Computed properties of Sc4CoAg3 (P4/mmm)

The starting structure is a calculated one from the Alexandria database (agm005988683).

The geometry is from PBEsol (VASP, 450 eV cutoff) under symmetry constraints. Single-point runs followed with r2SCAN (Quantum ESPRESSO). Values from the machine-learned potential PET-OMat-S follow a separate relaxation.

Computing times, on virtual CPUs of a shared Intel Xeon server
Method | k-points | One run
PBEsol (VASP) | 12×12×3 | not given
r2SCAN (Quantum ESPRESSO) | 12×12×3 | 9.3 min on 16 CPUs
PET-OMat-S | n/a | under 1 s on 1 CPU
PBEsol+DMFT (w2dynamics) | 12×12×2 | not given
One run is the wall time to compute the 8-atom cell from scratch, at fixed geometry with those k-points, plus any analysis of its bands, orbitals and charges, which differs between methods. DMFT's k-points and times are for primitive cells, which can have fewer atoms, and one run covers its bands and all the iterations of its loop.

The orbital moments come from the runs for the magnetic anisotropy, which add spin-orbit coupling to each method's collinear density on a finer k-mesh than the one listed (in the first method, 20×20×5), with the spins along the crystal's main axis of symmetry. The element is Co. Such a moment is a mean over its atoms, is positive along an atom's spin, and counts only what lies near the atom, in a way that differs between programs. In tests, PBEsol's were about right for Ni, but 25 to 40% below the measured ones for Fe and Co. The spins were started parallel, and another order may lie lower.

data_Sc4CoAg3
_symmetry_space_group_name_H-M 'P4/mmm'
_symmetry_Int_Tables_number 123
_cell_length_a 3.221
_cell_length_b 3.221
_cell_length_c 13.974
_cell_angle_alpha 90
_cell_angle_beta 90
_cell_angle_gamma 90
loop_
_atom_site_label
_atom_site_fract_x
_atom_site_fract_y
_atom_site_fract_z
Sc1 0 0 0.1061
Sc2 0 0 0.3694
Co1 0.5 0.5 0
Ag1 0.5 0.5 0.5
Ag2 0.5 0.5 0.2389

Method | Formation energy (eV/atom) | Spin moment per atom (μB) | Volume per atom (Å³) | Orbital moment of the most magnetic element (μB)
PBEsol | −0.304 | 0.05 | 18.12 | 0.040
PET-OMat-S | −0.301 | n/a | 19.01 | n/a
r2SCAN | n/a | 0.08 | n/a | n/a

It has no band gap in PBEsol. Dynamical mean-field theory (PBEsol+DMFT in w2dynamics; U = 7.3 eV and J = 0.88 eV on Co d) describes the paramagnet at 600 K. Such results depend on U and J. The paramagnet is a Fermi liquid. It has a mass enhancement of 1.2 and no large unscreened d moment.

At 0 K, PET-OMat-S finds no imaginary vibration in a supercell of 32 atoms.